Relaxed structures: Fe2CoNi

Biaxial strain was applied to Fe2CoNi in the (001) plane. Positive strain is tensile. The atoms and the rest of the lattice relaxed, so that the only stress is the imposed one.

Fe2CoNi (P4/mmm), spin-polarized, relaxed in PBE (Quantum ESPRESSO) (doubtful):
{"group": "P4/mmm", "cell": {"a": 2.891, "c": 5.524}, "sites": [["Co", "1d", 0.5, 0.5, 0.5], ["Fe", "2g", 0, 0, 0.2516], ["Ni", "1c", 0.5, 0.5, 0]]}

Fe2CoNi (P4/mmm), -1% biaxial strain in the (001) plane, spin-polarized, relaxed in PBE (Quantum ESPRESSO) (doubtful):
{"group": "P4/mmm", "cell": {"a": 2.862, "c": 5.61}, "sites": [["Co", "1d", 0.5, 0.5, 0.5], ["Fe", "2g", 0, 0, 0.2522], ["Ni", "1c", 0.5, 0.5, 0]]}

Fe2CoNi (P4/mmm), -0.5% biaxial strain in the (001) plane, spin-polarized, relaxed in PBE (Quantum ESPRESSO) (doubtful):
{"group": "P4/mmm", "cell": {"a": 2.877, "c": 5.566}, "sites": [["Co", "1d", 0.5, 0.5, 0.5], ["Fe", "2g", 0, 0, 0.2519], ["Ni", "1c", 0.5, 0.5, 0]]}

Fe2CoNi (P4/mmm), +0.5% biaxial strain in the (001) plane, spin-polarized, relaxed in PBE (Quantum ESPRESSO) (doubtful):
{"group": "P4/mmm", "cell": {"a": 2.906, "c": 5.478}, "sites": [["Co", "1d", 0.5, 0.5, 0.5], ["Fe", "2g", 0, 0, 0.2512], ["Ni", "1c", 0.5, 0.5, 0]]}

Fe2CoNi (P4/mmm), +1% biaxial strain in the (001) plane, spin-polarized, relaxed in PBE (Quantum ESPRESSO) (doubtful):
{"group": "P4/mmm", "cell": {"a": 2.92, "c": 5.429}, "sites": [["Co", "1d", 0.5, 0.5, 0.5], ["Fe", "2g", 0, 0, 0.2509], ["Ni", "1c", 0.5, 0.5, 0]]}

Fe2CoNi (P4/mmm), +1% biaxial strain in the (001) plane, other dimensions held, spin-polarized, relaxed in PBE (Quantum ESPRESSO) (doubtful):
{"group": "P4/mmm", "cell": {"a": 2.92, "c": 5.521}, "sites": [["Co", "1d", 0.5, 0.5, 0.5], ["Fe", "2g", 0, 0, 0.2514], ["Ni", "1c", 0.5, 0.5, 0]]}
